Relaxed structures: Pt3In

In Pt3In, one Pt atom in 24 was replaced by Ga, Ge or Sb. All runs used one cell of 32 atoms, in which the atoms and the lattice relaxed.

Ga substituting for Pt in Pt3In (Pm-3m), 1 in 24, relaxed in r2SCAN:
{"group": "P4/mmm", "cell": {"a": 8.065, "c": 7.96}, "sites": [["Ga", "1a", 0, 0, 0], ["In", "4j", 0.2596, 0.2596, 0], ["In", "4k", 0.2459, 0.2459, 0.5], ["Pt", "1b", 0, 0, 0.5], ["Pt", "1c", 0.5, 0.5, 0], ["Pt", "1d", 0.5, 0.5, 0.5], ["Pt", "2e", 0, 0.5, 0.5], ["Pt", "2f", 0, 0.5, 0], ["Pt", "8s", 0, 0.2453, 0.238], ["Pt", "8t", 0.2482, 0.5, 0.2551]]}

Ga substituting for Pt in Pt3In (Pm-3m), 1 in 24, relaxed in PBEsol:
{"group": "P4/mmm", "cell": {"a": 8.02, "c": 7.922}, "sites": [["Ga", "1a", 0, 0, 0], ["In", "4j", 0.2587, 0.2587, 0], ["In", "4k", 0.2463, 0.2463, 0.5], ["Pt", "1b", 0, 0, 0.5], ["Pt", "1c", 0.5, 0.5, 0], ["Pt", "1d", 0.5, 0.5, 0.5], ["Pt", "2e", 0, 0.5, 0.5], ["Pt", "2f", 0, 0.5, 0], ["Pt", "8s", 0, 0.2459, 0.2394], ["Pt", "8t", 0.2484, 0.5, 0.2545]]}

Ga substituting for Pt in Pt3In (Pm-3m), 1 in 24, relaxed in HSE06:
{"group": "P4/mmm", "cell": {"a": 8.044, "c": 7.954}, "sites": [["Ga", "1a", 0, 0, 0], ["In", "4j", 0.2603, 0.2603, 0], ["In", "4k", 0.2457, 0.2457, 0.5], ["Pt", "1b", 0, 0, 0.5], ["Pt", "1c", 0.5, 0.5, 0], ["Pt", "1d", 0.5, 0.5, 0.5], ["Pt", "2e", 0, 0.5, 0.5], ["Pt", "2f", 0, 0.5, 0], ["Pt", "8s", 0, 0.245, 0.2375], ["Pt", "8t", 0.2478, 0.5, 0.2554]]}

Ga substituting for Pt in Pt3In (Pm-3m), 1 in 24, relaxed in HSE12s:
{"group": "P4/mmm", "cell": {"a": 8.035, "c": 7.932}, "sites": [["Ga", "1a", 0, 0, 0], ["In", "4j", 0.2606, 0.2606, 0], ["In", "4k", 0.2456, 0.2456, 0.5], ["Pt", "1b", 0, 0, 0.5], ["Pt", "1c", 0.5, 0.5, 0], ["Pt", "1d", 0.5, 0.5, 0.5], ["Pt", "2e", 0, 0.5, 0.5], ["Pt", "2f", 0, 0.5, 0], ["Pt", "8s", 0, 0.2448, 0.237], ["Pt", "8t", 0.2476, 0.5, 0.2556]]}

Ge substituting for Pt in Pt3In (Pm-3m), 1 in 24, relaxed in r2SCAN:
{"group": "P4/mmm", "cell": {"a": 8.08, "c": 7.941}, "sites": [["Ge", "1a", 0, 0, 0], ["In", "4j", 0.2619, 0.2619, 0], ["In", "4k", 0.2454, 0.2454, 0.5], ["Pt", "1b", 0, 0, 0.5], ["Pt", "1c", 0.5, 0.5, 0], ["Pt", "1d", 0.5, 0.5, 0.5], ["Pt", "2e", 0, 0.5, 0.5], ["Pt", "2f", 0, 0.5, 0], ["Pt", "8s", 0, 0.2454, 0.2368], ["Pt", "8t", 0.2482, 0.5, 0.2559]]}

Ge substituting for Pt in Pt3In (Pm-3m), 1 in 24, relaxed in PBEsol:
{"group": "P4/mmm", "cell": {"a": 8.03, "c": 7.911}, "sites": [["Ge", "1a", 0, 0, 0], ["In", "4j", 0.261, 0.261, 0], ["In", "4k", 0.2458, 0.2458, 0.5], ["Pt", "1b", 0, 0, 0.5], ["Pt", "1c", 0.5, 0.5, 0], ["Pt", "1d", 0.5, 0.5, 0.5], ["Pt", "2e", 0, 0.5, 0.5], ["Pt", "2f", 0, 0.5, 0], ["Pt", "8s", 0, 0.246, 0.2381], ["Pt", "8t", 0.2484, 0.5, 0.2554]]}

Ge substituting for Pt in Pt3In (Pm-3m), 1 in 24, relaxed in HSE06:
{"group": "P4/mmm", "cell": {"a": 8.069, "c": 7.915}, "sites": [["Ge", "1a", 0, 0, 0], ["In", "4j", 0.2627, 0.2627, 0], ["In", "4k", 0.2451, 0.2451, 0.5], ["Pt", "1b", 0, 0, 0.5], ["Pt", "1c", 0.5, 0.5, 0], ["Pt", "1d", 0.5, 0.5, 0.5], ["Pt", "2e", 0, 0.5, 0.5], ["Pt", "2f", 0, 0.5, 0], ["Pt", "8s", 0, 0.2447, 0.2354], ["Pt", "8t", 0.2479, 0.5, 0.2564]]}

Ge substituting for Pt in Pt3In (Pm-3m), 1 in 24, relaxed in HSE12s:
{"group": "P4/mmm", "cell": {"a": 8.06, "c": 7.89}, "sites": [["Ge", "1a", 0, 0, 0], ["In", "4j", 0.2631, 0.2631, 0], ["In", "4k", 0.245, 0.245, 0.5], ["Pt", "1b", 0, 0, 0.5], ["Pt", "1c", 0.5, 0.5, 0], ["Pt", "1d", 0.5, 0.5, 0.5], ["Pt", "2e", 0, 0.5, 0.5], ["Pt", "2f", 0, 0.5, 0], ["Pt", "8s", 0, 0.2444, 0.2349], ["Pt", "8t", 0.2477, 0.5, 0.2565]]}

Sb substituting for Pt in Pt3In (Pm-3m), 1 in 24, relaxed in r2SCAN:
{"group": "P4/mmm", "cell": {"a": 8.116, "c": 7.96}, "sites": [["In", "4j", 0.2656, 0.2656, 0], ["In", "4k", 0.2458, 0.2458, 0.5], ["Pt", "1b", 0, 0, 0.5], ["Pt", "1c", 0.5, 0.5, 0], ["Pt", "1d", 0.5, 0.5, 0.5], ["Pt", "2e", 0, 0.5, 0.5], ["Pt", "2f", 0, 0.5, 0], ["Pt", "8s", 0, 0.2492, 0.2405], ["Pt", "8t", 0.2485, 0.5, 0.2568], ["Sb", "1a", 0, 0, 0]]}

Sb substituting for Pt in Pt3In (Pm-3m), 1 in 24, relaxed in PBEsol:
{"group": "P4/mmm", "cell": {"a": 8.066, "c": 7.93}, "sites": [["In", "4j", 0.2648, 0.2648, 0], ["In", "4k", 0.2462, 0.2462, 0.5], ["Pt", "1b", 0, 0, 0.5], ["Pt", "1c", 0.5, 0.5, 0], ["Pt", "1d", 0.5, 0.5, 0.5], ["Pt", "2e", 0, 0.5, 0.5], ["Pt", "2f", 0, 0.5, 0], ["Pt", "8s", 0, 0.2497, 0.2415], ["Pt", "8t", 0.2487, 0.5, 0.2564], ["Sb", "1a", 0, 0, 0]]}

Sb substituting for Pt in Pt3In (Pm-3m), 1 in 24, relaxed in HSE06:
{"group": "P4/mmm", "cell": {"a": 8.11, "c": 7.922}, "sites": [["In", "4j", 0.2662, 0.2662, 0], ["In", "4k", 0.2456, 0.2456, 0.5], ["Pt", "1b", 0, 0, 0.5], ["Pt", "1c", 0.5, 0.5, 0], ["Pt", "1d", 0.5, 0.5, 0.5], ["Pt", "2e", 0, 0.5, 0.5], ["Pt", "2f", 0, 0.5, 0], ["Pt", "8s", 0, 0.2484, 0.239], ["Pt", "8t", 0.2482, 0.5, 0.2571], ["Sb", "1a", 0, 0, 0]]}

Sb substituting for Pt in Pt3In (Pm-3m), 1 in 24, relaxed in HSE12s:
{"group": "P4/mmm", "cell": {"a": 8.105, "c": 7.891}, "sites": [["In", "4j", 0.2665, 0.2665, 0], ["In", "4k", 0.2455, 0.2455, 0.5], ["Pt", "1b", 0, 0, 0.5], ["Pt", "1c", 0.5, 0.5, 0], ["Pt", "1d", 0.5, 0.5, 0.5], ["Pt", "2e", 0, 0.5, 0.5], ["Pt", "2f", 0, 0.5, 0], ["Pt", "8s", 0, 0.248, 0.2384], ["Pt", "8t", 0.2481, 0.5, 0.2573], ["Sb", "1a", 0, 0, 0]]}
